Crystal record: SrBaBr2 (R-3m)

SrBaBr2 was derived from SrCaF2 (R-3m) by replacing F by Br, then replacing Ca by Ba.

We optimised the atoms and lattice with plane-wave r2SCAN in our DFT code, keeping the symmetry. For comparison we relaxed it with the hybrid HSE06 (our DFT code) and PBEsol (our DFT code).

Computing times, on virtual CPUs of a shared AMD EPYC server
Method | k-points | One run
r2SCAN (our DFT code) | 10×10×10 | 70 s on 1 CPU
r2SCAN (GPAW) | 10×10×10 | not given
PBEsol (our DFT code) | 10×10×10 | 39 s on 1 CPU
r2SCAN-L (VASP) | 10×10×10 | not given
r2SCAN+D3(BJ) (VASP) | 10×10×10 | not given
HSE06 (our DFT code) | 10×10×10 | 31 s on 16 CPUs
RPA@r2SCAN (VASP) | n/a | not given
One run is the wall time to compute the 4-atom cell from scratch, at fixed geometry with those k-points, plus any analysis of its bands, orbitals and charges, which differs between methods. The RPA's time for a cell covers about twenty starts of its program, on the primitive cell and several k-meshes, which count as one run.

A machine-learned potential finds that this structure, once disturbed, distorts and gains at least 30 meV per atom. The formation energy's elemental references include the Br2 molecule. HSE06 tends to make a metal's bands too wide and its moments too large, so a GGA is often nearer to measurement. The density of states is a broadened average over interpolated bands, and can be 20% or more from the value at the Fermi level itself.

The crystal is trigonal (R-3m). Its primitive cell in POSCAR format:
SrBaBr2
1.0
0 0 -4.8577
-4.2069 0 -2.4289
1.4023 9.2752 2.4289
Br Ba Sr
2 1 1
Direct
0.382 0.382 0.1459
0.618 0.618 0.8541
0.5 0.5 0.5
0 0 0

At 0 K, r2SCAN finds no imaginary vibration at the zone centre, though the machine-learned potential MACE-MPA-0 finds it unstable, with imaginary vibration in a supercell of 16 atoms (down to 29i cm⁻¹). The RPA's numerical error is about 5 meV per atom in a crystal with a clear gap and 15 in one without, or at times three times that, so it doesn't resolve smaller differences. In RPA@r2SCAN (VASP), at the r2SCAN geometry, this crystal's formation energy from the elements is −1.748 eV/atom.

Property | Method and value
Formation energy (eV/atom) | r2SCAN gives −1.787, HSE06 gives −1.664, PBEsol gives −1.593
Volume per atom (Å³) | r2SCAN gives 47.39, HSE06 gives 47.97, PBEsol gives 44.98
Bulk modulus (GPa) | HSE06 gives 16, PBEsol gives 17
Density of states at E_F (states/eV per atom) | r2SCAN gives 0.56, HSE06 gives 0.42, PBEsol gives 0.71
Shear modulus (GPa) | HSE06 gives 5, PBEsol gives 5

It has no band gap in r2SCAN. It has none in HSE06 either. Local-orbital LDA in the program SIESTA has no result, as it relaxes the crystal to another structure.